Relaxed structures: Hg4CdSeTe4

Shear strain was applied to Hg4CdSeTe4 between [11-20] and [0001]. The strain is the decrease of the right angle between them, in hundredths of a radian. Indices refer to the conventional cell of the ordered crystal (R3m). Only the atoms relaxed in the strained cells.

Hg4CdSeTe4 (R3m), relaxed in GAM (VASP):
{"group": "R3m", "cell": {"a": 4.76, "c": 58.109}, "sites": [["Cd", "3a", 0, 0, 0.5999], ["Hg", "3a", 0, 0, 0.0013], ["Hg", "3a", 0, 0, 0.1989], ["Hg", "3a", 0, 0, 0.4024], ["Hg", "3a", 0, 0, 0.7975], ["Se", "3a", 0, 0, 0.4501], ["Te", "3a", 0, 0, 0.0517], ["Te", "3a", 0, 0, 0.2496], ["Te", "3a", 0, 0, 0.6503], ["Te", "3a", 0, 0, 0.8482]]}

Hg4CdSeTe4 (R3m), relaxed in r2SCAN+rVV10 (our DFT code):
{"group": "R3m", "cell": {"a": 4.566, "c": 55.742}, "sites": [["Cd", "3a", 0, 0, 0.6], ["Hg", "3a", 0, 0, 0.0016], ["Hg", "3a", 0, 0, 0.1987], ["Hg", "3a", 0, 0, 0.4027], ["Hg", "3a", 0, 0, 0.7969], ["Se", "3a", 0, 0, 0.4505], ["Te", "3a", 0, 0, 0.052], ["Te", "3a", 0, 0, 0.2493], ["Te", "3a", 0, 0, 0.6505], ["Te", "3a", 0, 0, 0.8478]]}

Hg4CdSeTe4 (R3m), +1.2% shear strain between [11-20] and [0001], relaxed in r2SCAN (our DFT code):
10
Lattice="-2.2991 -0.0138 3.9821 -4.5981 -0.0276 0 2.1867 -18.6916 -1.3274" pbc="T T T"
Hg -0.079 -11.389 0
Te -0.043 -8.536 0
Hg -2.393 -14.832 1.327
Se -2.373 -12.151 1.328
Cd -2.326 -3.757 1.327
Te -2.298 -0.92 1.327
Hg -4.714 -18.646 2.655
Te -4.688 -15.817 2.655
Hg -4.645 -7.582 2.655
Te -4.621 -4.738 2.655

Hg4CdSeTe4 (R3m), +1.2% shear strain between [11-20] and [0001], relaxed in PBEsol (our DFT code):
10
Lattice="-2.2764 -0.0137 3.9428 -4.5528 -0.0273 0 2.1651 -18.5281 -1.3143" pbc="T T T"
Hg -0.078 -11.289 0
Te -0.043 -8.461 0
Hg -2.369 -14.7 1.314
Se -2.349 -12.043 1.314
Cd -2.304 -3.723 1.314
Te -2.275 -0.915 1.314
Hg -4.667 -18.486 2.628
Te -4.641 -15.684 2.629
Hg -4.6 -7.512 2.628
Te -4.576 -4.696 2.629

Hg4CdSeTe4 (R3m), +1.2% shear strain between [11-20] and [0001], relaxed in r2SCAN+rVV10 (our DFT code):
10
Lattice="-2.283 -0.0137 3.9544 -4.5661 -0.0274 0 2.1715 -18.5676 -1.3181" pbc="T T T"
Hg -0.082 -11.321 0
Te -0.041 -8.486 0
Hg -2.377 -14.728 1.318
Se -2.358 -12.064 1.318
Cd -2.309 -3.732 1.318
Te -2.281 -0.913 1.318
Hg -4.681 -18.518 2.636
Te -4.655 -15.709 2.636
Hg -4.612 -7.535 2.636
Te -4.588 -4.71 2.636

Hg4CdSeTe4 (R3m), +2.4% shear strain between [11-20] and [0001], relaxed in r2SCAN (our DFT code):
10
Lattice="-2.2991 -0.0276 3.9821 -4.5981 -0.0551 0 2.0743 -18.6778 -1.3274" pbc="T T T"
Hg -0.159 -11.389 0.001
Te -0.086 -8.537 0
Hg -2.487 -14.845 1.327
Se -2.447 -12.165 1.328
Cd -2.352 -3.771 1.327
Te -2.296 -0.934 1.327
Hg -0.231 -18.619 2.654
Te -4.777 -15.845 2.655
Hg -4.692 -7.61 2.654
Te -4.643 -4.766 2.655

Hg4CdSeTe4 (R3m), +2.4% shear strain between [11-20] and [0001], relaxed in PBEsol (our DFT code):
10
Lattice="-2.2764 -0.0273 3.9428 -4.5528 -0.0546 0 2.0539 -18.5144 -1.3143" pbc="T T T"
Hg -0.155 -11.289 0.001
Te -0.087 -8.461 0
Hg -2.461 -14.714 1.314
Se -2.421 -12.056 1.315
Cd -2.331 -3.736 1.314
Te -2.273 -0.928 1.314
Hg -0.228 -18.459 2.628
Te -4.729 -15.711 2.629
Hg -4.648 -7.539 2.628
Te -4.599 -4.723 2.628

Hg4CdSeTe4 (R3m), +2.4% shear strain between [11-20] and [0001], relaxed in r2SCAN+rVV10 (our DFT code):
10
Lattice="-2.283 -0.0274 3.9544 -4.5661 -0.0547 0 2.0599 -18.554 -1.3181" pbc="T T T"
Hg -0.164 -11.321 0.002
Te -0.082 -8.486 -0.001
Hg -2.47 -14.742 1.318
Se -2.432 -12.077 1.32
Cd -2.334 -3.745 1.318
Te -2.279 -0.927 1.318
Hg -0.229 -18.491 2.636
Te -4.744 -15.736 2.636
Hg -4.657 -7.562 2.635
Te -4.609 -4.738 2.636

Hg4CdSeTe4 (R3m), +3.6% shear strain between [11-20] and [0001], relaxed in r2SCAN (our DFT code):
10
Lattice="-2.2991 -0.0413 3.9821 -4.5981 -0.0827 0 1.962 -18.664 -1.3274" pbc="T T T"
Hg -0.24 -11.389 0.003
Te -0.129 -8.537 -0.001
Hg -2.581 -14.859 1.326
Se -2.521 -12.178 1.33
Cd -2.378 -3.784 1.327
Te -2.294 -0.947 1.327
Hg -0.345 -18.618 2.654
Te -4.867 -15.872 2.655
Hg -4.739 -7.638 2.653
Te -4.666 -4.793 2.655

Hg4CdSeTe4 (R3m), +3.6% shear strain between [11-20] and [0001], relaxed in PBEsol (our DFT code):
10
Lattice="-2.2764 -0.041 3.9428 -4.5528 -0.0819 0 1.9426 -18.5008 -1.3143" pbc="T T T"
Hg -0.232 -11.289 0.001
Te -0.13 -8.461 0
Hg -2.553 -14.728 1.313
Se -2.494 -12.07 1.315
Cd -2.359 -3.75 1.314
Te -2.271 -0.941 1.314
Hg -0.342 -18.459 2.628
Te -4.817 -15.738 2.628
Hg -4.695 -7.566 2.628
Te -4.623 -4.75 2.628

Hg4CdSeTe4 (R3m), +3.6% shear strain between [11-20] and [0001], relaxed in GAM (VASP):
10
Lattice="-2.38 -0.0428 4.1223 -4.76 -0.0856 0 2.031 -19.3247 -1.3741" pbc="T T T"
Hg -0.234 -11.765 0.003
Te -0.139 -8.821 0
Hg -2.669 -15.401 1.373
Se -2.61 -12.627 1.378
Cd -2.461 -3.921 1.374
Te -2.382 -0.991 1.373
Hg -0.357 -19.291 2.746
Te -5.043 -16.447 2.749
Hg -4.902 -7.896 2.746
Te -4.834 -4.947 2.748

Hg4CdSeTe4 (R3m), +3.6% shear strain between [11-20] and [0001], relaxed in r2SCAN+rVV10 (our DFT code):
10
Lattice="-2.283 -0.0411 3.9544 -4.5661 -0.0821 0 1.9483 -18.5403 -1.3181" pbc="T T T"
Hg -0.246 -11.322 0.004
Te -0.124 -8.487 -0.001
Hg -2.564 -14.756 1.317
Se -2.508 -12.091 1.321
Cd -2.36 -3.759 1.318
Te -2.277 -0.94 1.317
Hg -0.344 -18.491 2.635
Te -4.833 -15.763 2.636
Hg -4.703 -7.59 2.634
Te -4.63 -4.765 2.636
